Relaxed structures: RuCoNiSi6

In RuCoNiSi6, every Co atom was replaced by Pd, Ir or Pt. Each began in the structure of RuCoNiSi6, and the atoms and the lattice relaxed within its symmetry.

RuPdNiSi6 (P3m1), relaxed in PBE (VASP):
{"group": "P3m1", "cell": {"a": 3.96, "c": 9.896}, "sites": [["Ni", "1b", "1/3", "2/3", 0.3319], ["Pd", "1a", 0, 0, 0.0077], ["Ru", "1c", "2/3", "1/3", 0.6609], ["Si", "1a", 0, 0, 0.262], ["Si", "1a", 0, 0, 0.7455], ["Si", "1b", "1/3", "2/3", 0.0965], ["Si", "1b", "1/3", "2/3", 0.5741], ["Si", "1c", "2/3", "1/3", 0.4156], ["Si", "1c", "2/3", "1/3", 0.9059]]}

RuPtNiSi6 (P3m1), relaxed in PBE (VASP):
{"group": "P3m1", "cell": {"a": 3.966, "c": 9.903}, "sites": [["Ni", "1b", "1/3", "2/3", 0.3321], ["Pt", "1a", 0, 0, 0.008], ["Ru", "1c", "2/3", "1/3", 0.6606], ["Si", "1a", 0, 0, 0.2627], ["Si", "1a", 0, 0, 0.7446], ["Si", "1b", "1/3", "2/3", 0.0972], ["Si", "1b", "1/3", "2/3", 0.5745], ["Si", "1c", "2/3", "1/3", 0.4152], ["Si", "1c", "2/3", "1/3", 0.905]]}
